Relaxed structures: Bi3SbGa2Te9

Sheets with different numbers of (001) layers were taken from layered Bi3SbGa2Te9, stacked as in the bulk. Indices refer to the conventional cell of the ordered crystal (Cm). Each sheet stands free in vacuum, and its atoms and in-plane lattice relaxed.

Bi3SbGa2Te9 (Cm), relaxed in rVV10:
{"group": "Cm", "cell": {"a": 22.621, "b": 4.37, "c": 11.532, "beta": 114.66}, "sites": [["Bi", "2a", 0.1004, 0.5, 0.2085], ["Bi", "2a", 0.2366, 0.5, 0.8037], ["Bi", "2a", 0.4038, 0, 0.8132], ["Ga", "2a", 0.0737, 0, 0.7687], ["Ga", "2a", 0.4506, 0.5, 0.2386], ["Sb", "2a", 0.2582, 0, 0.1692], ["Te", "2a", 0.0197, 0.5, 0.3733], ["Te", "2a", 0.1406, 0, 0.6232], ["Te", "2a", 0.1511, 0.5, 0.9796], ["Te", "2a", 0.1962, 0, 0.3691], ["Te", "2a", 0.3147, 0.5, 0.6352], ["Te", "2a", 0.3264, 0, 0.9932], ["Te", "2a", 0.3531, 0.5, 0.3238], ["Te", "2a", 0.4871, 0.5, 0.0375], ["Te", "2a", 0.4877, 0, 0.6632]]}

A sheet of Bi3SbGa2Te9 (Cm), 1 layer, unstable to distortion according to a learned potential, relaxed in r2SCAN+rVV10:
15
Lattice="4.2463 0 0 -2.1232 10.9944 0 0 0 20.8588" pbc="T T F"
Te 2.123 6.193 6.461
Te 0 2.356 6.71
Te 0 9.657 6.949
Ga 2.123 8.28 8.019
Bi 0 4.936 8.333
Bi 2.123 1.242 8.55
Te 0 7.645 10.186
Te 2.123 3.807 10.288
Te 0 0.507 10.956
Sb 2.123 6.12 12.118
Bi 0 9.749 12.675
Ga 0 2.149 13.05
Te 0 4.738 13.704
Te 2.123 8.302 14.267
Te 2.123 1.28 14.465

A sheet of Bi3SbGa2Te9 (Cm), 1 layer, unstable to distortion according to a learned potential, relaxed in rVV10:
15
Lattice="4.3394 0 0 -2.1697 11.1568 0 0 0 20.8588" pbc="T T F"
Te 2.17 6.221 6.377
Te 0 2.371 6.665
Te 0 9.807 6.834
Ga 2.17 8.4 7.88
Bi 0 4.993 8.325
Bi 2.17 1.241 8.533
Te 0 7.773 10.188
Te 2.17 3.848 10.292
Te 0 0.523 10.975
Sb 2.17 6.238 12.156
Bi 0 9.904 12.711
Ga 0 2.209 13.123
Te 0 4.843 13.789
Te 2.17 8.43 14.329
Te 2.17 1.295 14.554

A sheet of Bi3SbGa2Te9 (Cm), 2 layers, relaxed in r2SCAN+rVV10:
30
Lattice="4.2534 0 0 -2.1267 11.014 0 0 0 31.3354" pbc="T T F"
Te 2.127 6.202 6.398
Te 0 2.372 6.589
Te 0 9.662 6.882
Ga 2.127 8.284 7.973
Bi 0 4.931 8.251
Bi 2.127 1.245 8.422
Te 0 7.625 10.095
Te 2.127 3.804 10.225
Te 0 0.458 10.784
Sb 2.127 6.115 12.046
Bi 0 9.771 12.557
Ga 0 2.173 12.836
Te 0 4.742 13.629
Te 2.127 8.357 14.186
Te 2.127 1.321 14.253
Te 2.127 10.869 17.071
Te 0 7.043 17.283
Te 2.127 3.363 17.525
Ga 0 1.975 18.609
Bi 0 9.606 18.943
Bi 2.127 5.929 19.128
Te 2.127 1.335 20.77
Te 2.127 8.491 20.89
Te 0 5.198 21.532
Sb 2.127 10.826 22.703
Bi 2.127 3.443 23.247
Ga 0 6.844 23.627
Te 0 9.437 24.282
Te 0 1.999 24.84
Te 2.127 5.976 25.038

A sheet of Bi3SbGa2Te9 (Cm), 2 layers, relaxed in rVV10:
30
Lattice="4.3542 0 0 -2.1771 11.2164 0 0 0 31.3354" pbc="T T F"
Te 2.177 6.223 6.408
Te 0 2.37 6.585
Te 0 9.791 6.86
Ga 2.177 8.386 7.953
Bi 0 4.954 8.313
Bi 2.177 1.211 8.438
Te 0 7.701 10.168
Te 2.177 3.813 10.309
Te 0 0.416 10.814
Sb 2.177 6.186 12.175
Bi 0 9.919 12.609
Ga 0 2.206 12.916
Te 0 4.811 13.81
Te 2.177 1.3 14.337
Te 2.177 8.511 14.298
Te 2.177 11.048 16.952
Te 0 7.203 17.176
Te 2.177 3.493 17.347
Ga 0 2.066 18.432
Bi 0 9.803 18.897
Bi 2.177 6.06 19.045
Te 2.177 1.418 20.716
Te 2.177 8.67 20.848
Te 0 5.348 21.482
Sb 2.177 11.095 22.68
Bi 2.177 3.562 23.218
Ga 0 7.04 23.635
Te 0 9.685 24.299
Te 0 2.093 24.834
Te 2.177 6.128 25.059
